Monoclinic FeNi5O6 from first principles

The starting structure is that of NiO (Fm-3m), with 1/6 of the Ni replaced by Fe in one ordered arrangement.

Structure relaxed by PBE in our DFT code. Relaxed separately: the machine-learned potential SevenNet-0.

Computing times, on virtual CPUs of a shared Intel Xeon (Granite Rapids) server
Method | k-points | One run
PBE (our DFT code) | 10×6×10 | 96 s on 12 CPUs
SevenNet-0 | n/a | under 1 s on 1 CPU
One run is the wall time to compute the 12-atom cell from scratch, at fixed geometry with those k-points, plus any analysis of its bands, orbitals and charges, which differs between methods.

PBE often misses the gap of magnetic compounds like this one. Bulk FeNi5O6 was computed with parallel spins. At its relaxed geometry under PBE, the lower of two antiparallel starts ends about 200 meV per magnetic atom lower, so the moment, gap and stability given are not the ground state's.

The crystal is monoclinic (C2/m). Its primitive cell in extended XYZ format, in Å:
12
Lattice="-2.9968 0 0.0001 -0.0001 1.6719 -4.9183 1.4983 -7.7881 -0.0013" pbc="T T T"
O 0 -3.467 -1.233
O -1.498 -0.85 -1.251
O -1.499 -6.063 -1.201
O -1.498 -2.649 -3.687
O 0 -0.053 -3.719
O 0 -5.266 -3.669
Fe -1.498 0.836 -2.459
Ni 0 -3.505 -4.895
Ni -1.498 -2.611 -0.025
Ni 0 0 0
Ni -1.499 -4.345 -2.449
Ni 0 -1.771 -2.471

Formation energy (eV/atom): PBE gives −0.553
Spin moment per atom (μB): PBE gives 1.16
Volume per atom (Å³): PBE gives 9.57, SevenNet-0 gives 9.60
Bulk modulus (GPa): SevenNet-0 gives 131

It has no band gap in PBE. In VASP, PBE gives a spin moment per atom of 0.98 μB.

The measured band gap is 3.642 eV (Ghougali et al., 2018; on samples of about this composition whose sites are disordered), while PBE gives 0.00 eV.

At 0 K, SevenNet-0 finds no imaginary vibration in a supercell of 48 atoms.